Relaxed structures: RuO2

One point defect at a time was put into RuO2: O vacancy; O interstitial; F interstitial. The perfect cell has 24 atoms. Its lattice was held, and the atoms relaxed.

A neutral O vacancy in RuO2 (P42/mnm), 24-atom cell, relaxed in PBEsol (Quantum ESPRESSO):
{"group": "Imm2", "cell": {"a": 6.318, "b": 12.37, "c": 6.318}, "sites": [["O", "2a", 0, 0, 0.3118], ["O", "2b", 0, 0.5, 0.3064], ["O", "2b", 0, 0.5, 0.6904], ["O", "4d", 0, 0.25, 0.6968], ["O", "4d", 0, 0.2504, 0.3041], ["O", "8e", 0.1924, 0.1233, 0.9951], ["O", "8e", 0.1961, 0.3758, 0.0032], ["Ru", "2a", 0, 0, 0.0008], ["Ru", "2b", 0, 0.5, 0.9993], ["Ru", "4d", 0, 0.1223, 0.5007], ["Ru", "4d", 0, 0.2499, 0.002], ["Ru", "4d", 0, 0.3736, 0.4986]]}

A neutral O interstitial in RuO2 (P42/mnm), 24-atom cell, relaxed in PBEsol (Quantum ESPRESSO):
25
Lattice="-4.4677 4.4677 0 -4.4677 -4.4677 0 4.4677 0 6.1851" pbc="T T T"
O -1.399 -1.417 0.035
Ru -0.066 -0.024 0.036
O -7.551 1.32 0.001
O -3.228 1.313 0.022
Ru -4.579 -0.151 0.098
O -4.901 -1.916 0.828
Ru -2.216 2.237 1.492
Ru -2.284 -2.273 1.577
O -1.009 0.637 1.639
O -5.392 0.847 1.591
O -3.693 3.53 1.589
O -3.386 -0.652 1.676
O -3.196 -3.175 3.08
Ru -4.503 0.067 3.13
O -3.1 1.432 3.105
O -1.4 3.141 3.135
O -1.435 -1.46 3.16
Ru -0.072 -0.109 3.157
O -3.77 -0.885 4.625
O -0.958 -3.567 4.705
Ru -2.408 -2.266 4.652
O 0.819 -0.941 4.684
O -0.876 0.821 4.672
Ru -2.229 2.218 4.667
O -1.948 -0.961 6.043

A neutral F interstitial in RuO2 (P42/mnm), 24-atom cell, relaxed in PBEsol (Quantum ESPRESSO):
25
Lattice="-4.4677 4.4677 0 -4.4677 -4.4677 0 4.4677 0 6.1851" pbc="T T T"
Ru -4.47 -4.432 0.012
O -3.121 -3.068 0.016
Ru -2.156 -2.285 1.523
O -5.232 0.838 1.491
O -0.908 0.868 1.541
Ru -2.303 2.21 1.524
O -3.666 3.579 1.531
O -3.576 -0.942 1.564
O -2.622 -3.557 2.907
O -1.315 -1.39 3.048
O -1.478 3.123 3.048
Ru -4.463 -0.021 3.079
Ru -0.017 0.039 3.118
O -3.14 1.369 3.072
F 0.298 1.952 3.774
O -0.841 -3.58 4.648
Ru -2.266 -2.271 4.585
O 0.844 -0.892 4.634
Ru -2.273 2.219 4.62
O -3.496 -0.695 4.702
O -1.137 0.615 4.711
O 1.33 1.311 6.148
O -1.351 3.096 6.13
O -1.387 -1.473 6.159
Ru -0.017 -0.093 6.172
